Relaxed structures: Ta3Mo2Fe

Films of Ta3Mo2Fe were cut with (110) or (101) faces. Each has the bulk's composition, and bare surfaces. Indices refer to the conventional cell of the ordered crystal (P4/mmm). On the cubic axes of the simpler crystal in which Fe and Mo aren't told apart, (110) is of the type {110} and (101) is of the type {310}. The in-plane lattice was held at the bulk's, and all atoms relaxed.

Ta3Mo2Fe (P4/mmm), spin-polarized, relaxed in r2SCAN:
{"group": "P4/mmm", "cell": {"a": 3.186, "c": 9.44}, "sites": [["Fe", "1d", 0.5, 0.5, 0.5], ["Mo", "2h", 0.5, 0.5, 0.1725], ["Ta", "1a", 0, 0, 0], ["Ta", "2g", 0, 0, 0.3402]]}

The (110) surface of Ta3Mo2Fe (P4/mmm), 8.9 Å film, spin-polarized, relaxed in r2SCAN:
24
Lattice="9.4399 0 0 0 4.5053 0 0 0 19.6938" pbc="T T F"
Mo 1.615 0 6.462
Mo 7.825 0 6.462
Ta 0 2.253 6.522
Fe 4.72 0 6.641
Ta 3.18 2.253 6.565
Ta 6.259 2.253 6.565
Ta 0 0 8.688
Ta 3.196 0 8.717
Ta 6.244 0 8.717
Mo 1.622 2.253 8.712
Fe 4.72 2.253 8.72
Mo 7.818 2.253 8.712
Mo 1.622 0 10.982
Fe 4.72 0 10.974
Mo 7.818 0 10.982
Ta 0 2.253 11.006
Ta 3.196 2.253 10.976
Ta 6.244 2.253 10.976
Ta 3.18 0 13.129
Ta 6.259 0 13.129
Fe 4.72 2.253 13.053
Ta 0 0 13.171
Mo 1.615 2.253 13.231
Mo 7.825 2.253 13.231

The (101) surface of Ta3Mo2Fe (P4/mmm), 9.0 Å film, spin-polarized, relaxed in r2SCAN:
18
Lattice="9.9629 0 0 0 3.1857 0 0 0 21.0227" pbc="T T F"
Mo 1.112 1.593 6.65
Ta 5.81 0 6.706
Ta 9.052 0 7.466
Fe 4.018 1.593 7.598
Mo 6.936 1.593 8.426
Ta 2.031 0 8.497
Ta 4.9 0 9.54
Mo 0.012 1.593 9.493
Ta 7.937 0 10.511
Fe 2.955 1.593 10.511
Ta 1.011 0 11.482
Mo 5.899 1.593 11.529
Ta 3.88 0 12.526
Mo 8.937 1.593 12.597
Fe 1.892 1.593 13.424
Ta 6.822 0 13.556
Ta 0.1 0 14.317
Mo 4.799 1.593 14.373

The (101) surface of Ta3Mo2Fe (P4/mmm), 9.0 Å film, spin-polarized, relaxed in PBEsol:
18
Lattice="9.8952 0 0 0 3.1555 0 0 0 21.0227" pbc="T T F"
Mo 1.078 1.578 6.66
Ta 5.564 0 6.8
Ta 8.987 0 7.472
Fe 4.008 1.578 7.747
Ta 2.034 0 8.483
Mo 6.87 1.578 8.451
Mo 0.003 1.578 9.476
Ta 4.839 0 9.606
Ta 7.883 0 10.511
Fe 2.935 1.578 10.511
Ta 1.032 0 11.417
Mo 5.867 1.578 11.547
Ta 3.836 0 12.54
Mo 8.895 1.578 12.572
Fe 1.863 1.578 13.276
Ta 6.779 0 13.551
Ta 0.307 0 14.223
Mo 4.793 1.578 14.363
